Relaxed structures: ZrTi7N4

One point defect at a time was put into ZrTi7N4: N vacancy (site 2 of 3); Ti vacancy (site 2 of 4). The perfect cell has 24 atoms. Its lattice was held, and the atoms relaxed.

A neutral N vacancy (site 2 of 3) in ZrTi7N4 (Amm2), 24-atom cell, relaxed in PBE:
23
Lattice="0 0 7.0128 -7.1809 0 0 -3.5904 -6.1438 3.5064" pbc="T T T"
Ti -1.445 0 0
Ti -3.585 -1.56 1.438
Ti -7.173 -1.557 2.107
N -3.638 -4.584 3.506
N -7.175 -3.078 3.506
Ti -5.087 -3.11 3.506
Ti -2.08 -3.149 3.506
Ti -7.162 -4.607 4.928
Ti -7.173 -1.557 4.906
Ti -3.604 -4.563 5.589
Ti -3.585 -1.56 5.575
N -10.699 -6.138 7.013
Ti -8.677 -6.06 7.013
Zr -5.697 -6.127 7.013
N -7.234 -4.531 7.013
Ti -8.655 -3.066 7.013
Ti -5.738 -3.068 7.013
N -3.604 -3.05 7.013
N -7.239 -1.578 7.013
Zr -5.69 -0.007 7.013
N -3.496 -0.027 7.013
Ti -3.604 -4.563 8.437
Ti -7.162 -4.607 9.098

A neutral Ti vacancy (site 2 of 4) in ZrTi7N4 (Amm2), 24-atom cell, relaxed in PBE:
23
Lattice="0 0 7.0128 -7.1809 0 0 -3.5904 -6.1438 3.5064" pbc="T T T"
N -3.523 -0.011 0.01
Ti -3.604 -1.55 1.444
Ti -7.148 -1.557 2.214
N -3.663 -4.593 3.453
N -7.202 -3.111 3.5
Ti -5.089 -3.087 3.523
Ti -2.125 -3.099 3.5
Zr -2.056 -0.007 3.538
N -3.65 -1.576 3.554
Ti -7.182 -4.635 4.878
Ti -3.582 -4.509 5.554
Ti -3.582 -1.556 5.618
Zr -5.731 -0.056 6.949
N -10.651 -6.092 7.005
Ti -8.629 -6.115 7.02
N -7.219 -4.543 6.958
N -3.603 -3.054 7.018
Ti -8.635 -3.022 7.023
Ti -5.756 -3.034 7.008
Ti -1.452 -0.05 7.03
N -7.248 -1.582 7.055
Ti -3.592 -4.52 8.39
Ti -7.156 -4.662 9.067
